Cubic K2NaCrF6 from first principles

The starting structure is Materials Project mp-554252.

Method
VASP relaxed the atoms and the lattice in PBE+U, with PBE PAW potentials (F, Na_pv, K_sv, Cr_pv), a 520 eV cutoff, Gaussian smearing of 0.05 eV, U = 3.7 eV on Cr d and 5×5×5 k-points along the computed cell's own vectors. r2SCAN was run once at that geometry, with no U, from the same starting spins. Its potential for Cr has the 3p shell in the core. The spins are collinear and spin–orbit coupling is left out, so no moment has an orbital part. An atom's moment is the part within a sphere round it, so the atoms' moments needn't add up to the cell's. In a test, such moments on V to Ni lay typically 0.2 to 0.4 μB from measured ordered moments. In a test, a search of spin orders like the one below ended with antiparallel spins for three in four known antiferromagnets, and with parallel ones for seven in eight ferromagnets.

Computing times, on virtual CPUs of a shared Intel Xeon server
Method | k-points | Work | Runs | Total CPU time
PBE+U (VASP) | 5×5×5 | 1 cell of 10 atoms, relaxed | 6 | 2.4 h
r2SCAN (VASP) | 5×5×5 | 1 cell of 10 atoms, fixed geometry | 1 | 13 min
A total includes any relaxation, mostly from another method's geometry, and further runs for band edges, spin states, other properties or references, whose cells and meshes can differ.

The PBE+U formation energy is against the pure elements, each relaxed by the same method but with no U on Cr. It includes the fitted corrections of Wang et al. (2021) that the Materials Project uses: −0.462 eV for each F and −1.999 eV for each Cr. In a test on known compounds, such values lay typically 0.05 eV per atom from measured enthalpies, and over 0.18 in one case of ten. It doesn't show whether the crystal is stable against other compounds.

Structure
The crystal is cubic, Fm-3m (No. 225), with a = 8.436 Å. These and the sites are of the conventional cell, and the computed one has 10 atoms.

Element | Site | Position | Spin moment in PBE+U (μB) | Spin moment in r2SCAN (μB)
F | 24e | 0, 0, 0.2310 | 0.00 | 0.01
Na | 4b | 0, 0, 1/2 | 0.00 | 0.00
K | 8c | 1/4, 1/4, 1/4 | 0.00 | 0.00
Cr | 4a | 0, 0, 0 | 2.90 | 2.86

Results
Property | Method and value
Net spin moment of the 10-atom cell | PBE+U gives 3.00 μB, r2SCAN gives 3.00 μB
Formation energy | PBE+U gives −3.137 eV/atom
Volume | PBE+U gives 15.01 Å³ per atom

In PBE+U the state given has parallel spins, and a gap at the computed k-points. Its spins started with sizes of 4 μB on Cr. The crystal was first relaxed from a start with parallel spins, and two other patterns of signs were then tried at that geometry. The first state is the one given. The nearest other had antiparallel spins that cancel, and lay within 1 meV per atom of Cr of it, above or below. So small a difference leaves the true order open. The relaxation kept the symmetry of the atoms and their starting spins. Any distortions of under 0.02 Å were then averaged out.

Experiment
The measured lattice constant a is 8.275 Å at 293 K (Massa et al., 1986; one of 2 reports), while PBE+U gives 8.436 Å.